Crystal record: SrLuNi2O5 (Pmma)

The starting structure is that of BaNdFe2O5 (Pmc21), with Fe replaced by Ni, Ba replaced by Sr, and Nd replaced by Lu. With the Lu_3 pseudopotential, Lu's bonds to O and F come out up to about 1% shorter than in all-electron runs with the same functional, and volumes up to 4% smaller.

VASP relaxed the atoms and the lattice in PBE+U, with PBE PAW potentials (O, Ni_pv, Sr_sv, Lu_3), a 520 eV cutoff, Gaussian smearing of 0.05 eV, U = 6.2 eV on Ni d and 6×3×3 k-points along the computed cell's own vectors. r2SCAN was run once at that geometry, with no U, from the same starting spins. The spins are collinear and spin–orbit coupling is left out, so no moment has an orbital part. An atom's moment is the part within a sphere round it, so the atoms' moments needn't add up to the cell's. In a test, such moments on V to Ni lay typically 0.2 to 0.4 μB from measured ordered moments. In a test, a search of spin orders like the one below ended with antiparallel spins for three in four known antiferromagnets, and with parallel ones for seven in eight ferromagnets.

Computing times, on virtual CPUs of a shared server
Method | k-points | Work | Runs | Total CPU time
PBE+U (VASP) | 6×3×3 | 1 cell of 18 atoms, relaxed | 21 | 6.3 h
r2SCAN (VASP) | 6×3×3 | 1 cell of 18 atoms, fixed geometry | 1 | 37 min
A total includes any relaxation, mostly from another method's geometry, and further runs for band edges, spin states, other properties or references, whose cells and meshes can differ.

In a metal, r2SCAN tends to overstate moments. The PBE+U formation energy is against the pure elements, each relaxed by the same method but with no U on Ni. It includes the fitted corrections of Wang et al. (2021) that the Materials Project uses: −0.687 eV for each O and −2.541 eV for each Ni. In a test on known compounds, such values lay typically 0.05 eV per atom from measured enthalpies, and over 0.18 in one case of ten. It doesn't show whether the crystal is stable against other compounds.

The crystal is orthorhombic, Pmma (No. 51), with a = 7.605 Å, b = 3.807 Å, c = 7.550 Å. These and the sites are of the conventional cell, and the computed one has 18 atoms.

Element | Site | Position | Spin moment in PBE+U (μB) | Spin moment in r2SCAN (μB)
O | 4i | 0.0008, 0, 0.6812 | −0.07 | 0.02
O | 2f | 1/4, 1/2, 0.6917 | −0.08 | 0.01
O | 2b | 0, 1/2, 0 | 0.04 | 0.14
O | 2f | 1/4, 1/2, 0.3296 | −0.06 | 0.03
Ni | 4j | 0.0030, 1/2, 0.2609 | 1.59 | 1.32
Sr | 2e | 3/4, 0, 0.0175 | 0.00 | 0.00
Lu | 2e | 1/4, 0, 0.5006 | 0.02 | 0.01

Property | Method and value
Net spin moment of the 18-atom cell | PBE+U gives 6.00 μB, r2SCAN gives 5.97 μB
Formation energy | PBE+U gives −2.340 eV/atom
Volume | PBE+U gives 12.14 Å³ per atom

In PBE+U the state given has parallel spins, and no gap or one of under 0.1 eV. Its spins started with sizes of 3 μB on Ni. The crystal was first relaxed from a start with parallel spins, and two other patterns of signs were then tried at that geometry. The first state is the one given. The nearest other had antiparallel spins that cancel, and lay 33 meV per atom of Ni above it. An order that wasn't tried may lie lower. The relaxation kept the symmetry of the atoms and their starting spins. Any distortions of under 0.02 Å were then averaged out. The crystal started in the space group Pmc21 and ended in Pmma.